Relaxed structures: TiPt3

In TiPt3, a fraction x of the Ti atoms was replaced by Hf. Every composition used one cell of 12 atoms with 3 of these sites, and the atoms and the lattice relaxed.

HfTi2Pt9 (P-3m1), relaxed in PBEsol:
{"group": "P-3m1", "cell": {"a": 5.56, "c": 6.802}, "sites": [["Hf", "1a", 0, 0, 0], ["Pt", "3e", 0, 0.5, 0], ["Pt", "6i", 0.1682, 0.3364, 0.3368], ["Ti", "2d", "1/3", "2/3", 0.6682]]}

HfTi2Pt9 (P-3m1), relaxed in r2SCAN+SOC:
{"group": "P-3m1", "cell": {"a": 5.586, "c": 6.834}, "sites": [["Hf", "1a", 0, 0, 0], ["Pt", "3e", 0, 0.5, 0], ["Pt", "6i", 0.1681, 0.3363, 0.3368], ["Ti", "2d", "1/3", "2/3", 0.6685]]}

HfTi2Pt9 (P-3m1), relaxed in HSE06:
{"group": "P-3m1", "cell": {"a": 5.576, "c": 6.822}, "sites": [["Hf", "1a", 0, 0, 0], ["Pt", "3e", 0, 0.5, 0], ["Pt", "6i", 0.1682, 0.3364, 0.3369], ["Ti", "2d", "1/3", "2/3", 0.6678]]}

Hf2TiPt9 (P-3m1), relaxed in PBEsol:
{"group": "P-3m1", "cell": {"a": 5.6, "c": 6.851}, "sites": [["Hf", "2d", "1/3", "2/3", 0.6646], ["Pt", "3e", 0, 0.5, 0], ["Pt", "6i", 0.1652, 0.3304, 0.3297], ["Ti", "1a", 0, 0, 0]]}

Hf2TiPt9 (P-3m1), relaxed in HSE06:
{"group": "P-3m1", "cell": {"a": 5.62, "c": 6.874}, "sites": [["Hf", "2d", "1/3", "2/3", 0.6648], ["Pt", "3e", 0, 0.5, 0], ["Pt", "6i", 0.1652, 0.3304, 0.3296], ["Ti", "1a", 0, 0, 0]]}

HfPt3 (Pm-3m), relaxed in r2SCAN+SOC:
{"group": "Pm-3m", "cell": {"a": 4.003}, "sites": [["Hf", "1a", 0, 0, 0], ["Pt", "3c", 0, 0.5, 0.5]]}
